Relaxed structures: Rh7Pd

In Rh7Pd, one Pd atom in 4 was replaced by Li, Cd or Au. All runs used one cell of 32 atoms, in which the atoms and the lattice relaxed.

Rh7Pd (Fm-3m), relaxed in r2SCAN (VASP):
{"group": "Fm-3m", "cell": {"a": 7.637}, "sites": [["Pd", "4b", 0, 0, 0.5], ["Rh", "4a", 0, 0, 0], ["Rh", "24d", 0, 0.25, 0.25]]}

Rh7Pd (Fm-3m), relaxed in PBEsol (Quantum ESPRESSO):
{"group": "Fm-3m", "cell": {"a": 7.59}, "sites": [["Pd", "4b", 0, 0, 0.5], ["Rh", "4a", 0, 0, 0], ["Rh", "24d", 0, 0.25, 0.25]]}

Li substituting for Pd in Rh7Pd (Fm-3m), 1 in 4, relaxed in r2SCAN (VASP):
{"group": "Pm-3m", "cell": {"a": 7.618}, "sites": [["Li", "1b", 0.5, 0.5, 0.5], ["Pd", "3d", 0, 0, 0.5], ["Rh", "1a", 0, 0, 0], ["Rh", "3c", 0, 0.5, 0.5], ["Rh", "12i", 0, 0.2503, 0.2503], ["Rh", "12j", 0.2531, 0.2531, 0.5]]}

Li substituting for Pd in Rh7Pd (Fm-3m), 1 in 4, relaxed in PBEsol (Quantum ESPRESSO):
{"group": "Pm-3m", "cell": {"a": 7.572}, "sites": [["Li", "1b", 0.5, 0.5, 0.5], ["Pd", "3d", 0, 0, 0.5], ["Rh", "1a", 0, 0, 0], ["Rh", "3c", 0, 0.5, 0.5], ["Rh", "12i", 0, 0.2502, 0.2502], ["Rh", "12j", 0.2527, 0.2527, 0.5]]}

Cd substituting for Pd in Rh7Pd (Fm-3m), 1 in 4, relaxed in r2SCAN (VASP):
{"group": "Pm-3m", "cell": {"a": 7.659}, "sites": [["Cd", "1b", 0.5, 0.5, 0.5], ["Pd", "3d", 0, 0, 0.5], ["Rh", "1a", 0, 0, 0], ["Rh", "3c", 0, 0.5, 0.5], ["Rh", "12i", 0, 0.2497, 0.2497], ["Rh", "12j", 0.247, 0.247, 0.5]]}

Cd substituting for Pd in Rh7Pd (Fm-3m), 1 in 4, relaxed in PBEsol (Quantum ESPRESSO):
{"group": "Pm-3m", "cell": {"a": 7.611}, "sites": [["Cd", "1b", 0.5, 0.5, 0.5], ["Pd", "3d", 0, 0, 0.5], ["Rh", "1a", 0, 0, 0], ["Rh", "3c", 0, 0.5, 0.5], ["Rh", "12i", 0, 0.2497, 0.2497], ["Rh", "12j", 0.2471, 0.2471, 0.5]]}

Au substituting for Pd in Rh7Pd (Fm-3m), 1 in 4, relaxed in r2SCAN (VASP):
{"group": "Pm-3m", "cell": {"a": 7.651}, "sites": [["Au", "1b", 0.5, 0.5, 0.5], ["Pd", "3d", 0, 0, 0.5], ["Rh", "1a", 0, 0, 0], ["Rh", "3c", 0, 0.5, 0.5], ["Rh", "12i", 0, 0.2496, 0.2496], ["Rh", "12j", 0.2477, 0.2477, 0.5]]}

Au substituting for Pd in Rh7Pd (Fm-3m), 1 in 4, relaxed in PBEsol (Quantum ESPRESSO):
{"group": "Pm-3m", "cell": {"a": 7.604}, "sites": [["Au", "1b", 0.5, 0.5, 0.5], ["Pd", "3d", 0, 0, 0.5], ["Rh", "1a", 0, 0, 0], ["Rh", "3c", 0, 0.5, 0.5], ["Rh", "12i", 0, 0.2497, 0.2497], ["Rh", "12j", 0.2479, 0.2479, 0.5]]}
